Relaxed structures: Pd2Si

Films of Pd2Si with (10-10) faces were cut to different thicknesses. Each has the bulk's composition, and bare surfaces. The in-plane lattice was held at the bulk's, and all atoms relaxed.

Pd2Si (P-62m), relaxed in PBEsol (Quantum ESPRESSO):
{"group": "P-62m", "cell": {"a": 6.468, "c": 3.455}, "sites": [["Pd", "3f", 0, 0.2649, 0], ["Pd", "3g", 0, 0.6063, 0.5], ["Si", "1b", 0, 0, 0.5], ["Si", "2c", "1/3", "2/3", 0]]}
